Relaxed structures: TaNbC

A uniaxial stress strained TaNbC along [1-100]. Positive strain is tensile. The atoms and the rest of the lattice relaxed, so that the only stress is the imposed one.

TaNbC (P3m1), -1% uniaxial strain along [1-100], relaxed in PBEsol (GPAW):
{"group": "Cm", "cell": {"a": 5.318, "b": 3.113, "c": 4.943, "beta": 90.45}, "sites": [["C", "2a", 0, 0, 0.0004], ["Nb", "2a", 0.332, 0, 0.7479], ["Ta", "2a", 0.1679, 0.5, 0.2517]]}

TaNbC (P3m1), +1% uniaxial strain along [1-100], relaxed in PBEsol (GPAW):
{"group": "Cm", "cell": {"a": 5.426, "b": 3.091, "c": 4.924, "beta": 90.34}, "sites": [["C", "2a", 0, 0, 0.0005], ["Nb", "2a", 0.1658, 0.5, 0.7483], ["Ta", "2a", 0.3342, 0, 0.2513]]}

TaNbC (P3m1), +2% uniaxial strain along [1-100], relaxed in PBEsol (GPAW):
{"group": "Cm", "cell": {"a": 5.48, "b": 3.081, "c": 4.915, "beta": 90.67}, "sites": [["C", "2a", 0, 0, 0.0005], ["Nb", "2a", 0.1648, 0.5, 0.7485], ["Ta", "2a", 0.3351, 0, 0.2511]]}

TaNbC (P3m1), +2% uniaxial strain along [1-100], other dimensions held, relaxed in PBEsol (GPAW):
{"group": "Cm", "cell": {"a": 5.48, "b": 3.102, "c": 4.934, "beta": 90.0}, "sites": [["C", "2a", 0, 0, 0.9994], ["Nb", "2a", 0.1667, 0.5, 0.2509], ["Ta", "2a", 0.3332, 0, 0.7497]]}
